Orthorhombic AuBS2 from first principles

This crystal was built from AgBS2 (Pmc21; itself made from GeSe by substitution) by replacing Ag by Au.

Method
VASP relaxed the cell in rev-vdW-DF2, with PBE PAW potentials (B, S, Au), a 520 eV cutoff, Gaussian smearing of 0.1 eV.

Computing times, on virtual CPUs of a shared server
Method | k-points | One run
rev-vdW-DF2 (VASP) | 11×9×3 | not given
rSCAN (Quantum ESPRESSO) | 11×9×3 | 5.2 min on 6 CPUs
One run is the wall time to compute the 8-atom cell from scratch, at fixed geometry with those k-points, plus any analysis of its bands, orbitals and charges, which differs between methods.

A machine-learned potential finds that this structure, once disturbed, distorts and gains at least 217 meV per atom. The density of states is a broadened average over interpolated bands, and can be 20% or more from the value at the Fermi level itself. The formation energy's elemental references include the S8 molecule.

Structure
{"space_group": "Pmc21 (No. 26)", "abc_angstrom": [3.057, 4.261, 12.057], "angles": [90, 90, 90], "sites": [["B", "2b", 0.5, 0.2366, 0.3073], ["S", "2a", 0, 0.235, 0.3929], ["S", "2b", 0.5, 0.2368, 0.1556], ["Au", "2a", 0, 0.7361, 0.1441]]}

Properties
Formation energy (eV/atom): rev-vdW-DF2 gives −0.084
Volume per atom (Å³): rev-vdW-DF2 gives 19.63
Density of states within 0.4 eV of E_F (states/eV per atom): rev-vdW-DF2 gives 0.17

It has no band gap in rev-vdW-DF2.